Computed properties of In8Bi3P5 (C2)

In8Bi3P5 was derived from InSb (P42/mnm) by replacing Sb by Bi, then replacing 62.5% of the Bi by P in an ordered pattern.

How was it computed?
We optimised the atoms and lattice with plane-wave r2SCAN in VASP, keeping the symmetry. For comparison we relaxed it with PBEsol (Quantum ESPRESSO) and the machine-learned potential PET-OMat-S.

Computing times, on virtual CPUs of a shared Intel Xeon server
Method | k-points | One run
r2SCAN (VASP) | 4×4×4 | not given
r2SCAN (GPAW) | 4×4×4 | 15 min on 8 CPUs
PBEsol (Quantum ESPRESSO) | 4×4×4 | not given
mBJ (VASP) | 4×4×4 | not given
HSEsol (VASP) | 2×2×2 | not given
HSE06 (VASP) | 2×2×2 | not given
PET-OMat-S | n/a | under 1 s on 1 CPU
One run is the wall time to compute the 16-atom cell from scratch, at fixed geometry with those k-points, plus any analysis of its bands, orbitals and charges, which differs between methods.

A machine-learned potential finds that this structure, once disturbed, distorts and gains at least 6 meV per atom. The formation energy's elemental references include orthorhombic P.

Where are the atoms?
The crystal is monoclinic (C2). Its primitive cell in extended XYZ format, in Å:
16
Lattice="7.6002 -0.0813 4.4309 -0.0529 7.5718 4.3823 0.0813 -7.6002 4.4309" pbc="T T T"
In 1.5 1.126 8.986
In 1.169 1.457 4.234
In 6.231 5.994 8.848
In 6.118 -1.412 8.803
In 2.553 -2.562 6.764
In 2.573 5.193 6.488
In 5.133 -5.142 6.504
In 5.236 2.531 6.732
Bi 1.389 -1.382 4.434
Bi 6.314 -6.307 8.835
Bi 2.397 2.355 6.61
P 1.359 6.101 4.424
P 6.143 1.317 8.796
P 5.168 -2.527 6.634
P 5.19 5.147 6.61
P 2.502 -5.194 6.634

What does the calculation predict?
Formation energy (eV/atom): r2SCAN gives −0.114, PBEsol gives 0.033, PET-OMat-S gives −0.015
Volume per atom (Å³): r2SCAN gives 31.70, PBEsol gives 31.30, PET-OMat-S gives 32.87

It has no band gap in r2SCAN.

What is known of its stability?
At 0 K, PET-OMat-S finds a vibration that is very soft or unstable.